Relaxed structures: PtSeTe

In PtSeTe, every Pt atom was replaced by Zr or Sn. Each began in the structure of PtSeTe, and the atoms and the lattice relaxed within its symmetry.

PtSeTe (P3m1), relaxed in LDA (Quantum ESPRESSO):
{"group": "P3m1", "cell": {"a": 3.896, "c": 4.869}, "sites": [["Pt", "1b", "1/3", "2/3", 0.0123], ["Se", "1a", 0, 0, 0.2622], ["Te", "1c", "2/3", "1/3", 0.7255]]}

PtSeTe (P3m1), relaxed in optB88-vdW (SIESTA):
{"group": "P3m1", "cell": {"a": 3.963, "c": 5.336}, "sites": [["Pt", "1b", "1/3", "2/3", 0.0084], ["Se", "1a", 0, 0, 0.2549], ["Te", "1c", "2/3", "1/3", 0.7366]]}

ZrSeTe (P3m1), relaxed in LDA (Quantum ESPRESSO):
{"group": "P3m1", "cell": {"a": 3.758, "c": 6.283}, "sites": [["Se", "1a", 0, 0, 0.2607], ["Te", "1c", "2/3", "1/3", 0.7195], ["Zr", "1b", "1/3", "2/3", 0.0198]]}

SnSeTe (P3m1), relaxed in PBE+D3(BJ) (our DFT code):
{"group": "P3m1", "cell": {"a": 4.129, "c": 5.503}, "sites": [["Se", "1a", 0, 0, 0.2989], ["Sn", "1b", "1/3", "2/3", 0.0123], ["Te", "1c", "2/3", "1/3", 0.6887]]}

SnSeTe (P3m1), relaxed in LDA (Quantum ESPRESSO):
{"group": "P3m1", "cell": {"a": 4.102, "c": 5.399}, "sites": [["Se", "1a", 0, 0, 0.3017], ["Sn", "1b", "1/3", "2/3", 0.0122], ["Te", "1c", "2/3", "1/3", 0.6861]]}

SnSeTe (P3m1), relaxed in optB88-vdW (SIESTA):
{"group": "P3m1", "cell": {"a": 4.265, "c": 5.641}, "sites": [["Se", "1a", 0, 0, 0.2951], ["Sn", "1b", "1/3", "2/3", 0.0109], ["Te", "1c", "2/3", "1/3", 0.6939]]}

SnSeTe (P3m1), held on the lattice of PtSeTe, relaxed in PBE+D3(BJ) (our DFT code):
{"group": "P3m1", "cell": {"a": 3.926, "c": 4.895}, "sites": [["Se", "1a", 0, 0, 0.3109], ["Sn", "1b", "1/3", "2/3", 0.0143], ["Te", "1c", "2/3", "1/3", 0.6748]]}

SnSeTe (P3m1), held on the lattice of PtSeTe, relaxed in LDA (Quantum ESPRESSO):
{"group": "P3m1", "cell": {"a": 3.896, "c": 4.867}, "sites": [["Se", "1a", 0, 0, 0.3112], ["Sn", "1b", "1/3", "2/3", 0.0142], ["Te", "1c", "2/3", "1/3", 0.6746]]}

SnSeTe (P3m1), held on the lattice of PtSeTe, relaxed in r2SCAN+rVV10 (VASP):
{"group": "P3m1", "cell": {"a": 3.913, "c": 5.134}, "sites": [["Se", "1a", 0, 0, 0.3042], ["Sn", "1b", "1/3", "2/3", 0.0132], ["Te", "1c", "2/3", "1/3", 0.6826]]}
